Computed properties of Ge2S3Te (Pmn21)

This crystal was derived from Sn2S3Se (Pmn21) by replacing Se by Te, then replacing Sn by Ge.

Method
We optimised the atoms and lattice with plane-wave rVV10 in our DFT code, keeping the symmetry. For comparison we relaxed it with r2SCAN+rVV10 (our DFT code).

Computing times, on virtual CPUs of a shared AMD EPYC server
Method | k-points | One run
rVV10 (our DFT code) | 9×5×3 | 82 s on 1 CPU
OFR2 (VASP) | 9×5×3 | not given
r2SCAN+rVV10 (our DFT code) | 9×5×3 | 63 s on 1 CPU
HSE06 (our DFT code) | 5×3×2 | 70 s on 2 CPUs
One run is the wall time to compute the 12-atom cell from scratch, at fixed geometry with those k-points, plus any analysis of its bands, orbitals and charges, which differs between methods.

A machine-learned potential finds that this structure, once disturbed, distorts and gains at least 66 meV per atom. The formation energy's elemental references include the S8 molecule. The density of states is a broadened average over interpolated bands, and can be 20% or more from the value at the Fermi level itself. The geometry comes from the rVV10 functional, which tends to make lattice constants too large, by up to about 3%.

Structure
Orthorhombic, Pmn21 (No. 31), with a = 3.365 Å, b = 7.050 Å, c = 12.373 Å
S 2a (0, 0.010, 0.6058), 2a (0, 0.779, 0.8687), 2a (0, 0.741, 0.3848)
Te 2a (0, 0.478, 0.1542)
Ge 2a (0, 0.186, 0.0081), 2a (0, 0.287, 0.4894)

Properties
Property | rVV10 | r2SCAN+rVV10
Formation energy (eV/atom) | −0.178 | −0.194
Volume per atom (Å³) | 24.46 | 23.60
Density of states within 0.4 eV of E_F (states/eV per atom) | 0.26 | 0.18
Highest phonon at Γ (cm⁻¹) | 365 | 413

It has no band gap in rVV10, and the states at the Fermi level are mainly S p and Te p.

Stability
At 0 K, rVV10 finds it unstable, with imaginary vibration at the zone centre (down to 25i cm⁻¹).